Tetragonal YLuZnIn from first principles

This crystal was built from Y2ZnIn (P4/mmm) by replacing 50% of the Y by Lu in an ordered pattern.

Method
The geometry is from r2SCAN (500 eV cutoff) under symmetry constraints. Values from the hybrid HSE06, PBEsol and the machine-learned potential SevenNet-l3i5 follow a separate relaxation.

Computing times, on virtual CPUs of a shared AMD EPYC server
Method | k-points | One run
r2SCAN | 8×8×8 | 90 s on 1 CPU
PBEsol | 8×8×8 | 52 s on 1 CPU
r2SCAN+rVV10+SOC | 8×8×8 | 88 s on 2 CPUs
HSE06 | 7×7×7 | 47 s on 12 CPUs
SevenNet-l3i5 | n/a | under 1 s on 1 CPU
One run is the wall time to compute the 8-atom cell from scratch, at fixed geometry with those k-points, plus any analysis of its bands, orbitals and charges, which differs between methods.

HSE06 tends to make a metal's bands too wide and its moments too large, so a GGA is often nearer to measurement. The density of states is a broadened average over interpolated bands, and can be 20% or more from the value at the Fermi level itself.

Structure
The crystal is tetragonal (I4/mmm). Its primitive cell in fractional coordinates:
a, b, c = 5.08, 5.08, 8.137 Å; α, β, γ = 108.19°, 108.19°, 90°
Zn 0.5 0 0
Zn 0 0.5 0
Lu 0.8814 0.8814 0.7628
Lu 0.6186 0.6186 0.2372
Y 0.387 0.387 0.774
Y 0.113 0.113 0.226
In 0.25 0.75 0.5
In 0.75 0.25 0.5

Properties
Property | Method and value
Formation energy (eV/atom) | r2SCAN gives −0.492, HSE06 gives −0.482, PBEsol gives −0.434, SevenNet-l3i5 gives −0.418
Volume per atom (Å³) | r2SCAN gives 23.56, HSE06 gives 24.00, PBEsol gives 22.80, SevenNet-l3i5 gives 24.20
Bulk modulus (GPa) | HSE06 gives 64, PBEsol gives 70, SevenNet-l3i5 gives 60
Density of states within 0.4 eV of E_F (states/eV per atom) | r2SCAN gives 0.55, HSE06 gives 0.48, PBEsol gives 0.63
Shear modulus (GPa) | HSE06 gives 39, PBEsol gives 38, SevenNet-l3i5 gives 15
Debye temperature from elasticity (K) | HSE06 gives 258, PBEsol gives 254, SevenNet-l3i5 gives 165

It has no band gap in r2SCAN, and the states at the Fermi level are mainly Y d and Lu d. It has none in HSE06 either.

Stability
At 0 K, r2SCAN finds no imaginary vibration at the zone centre.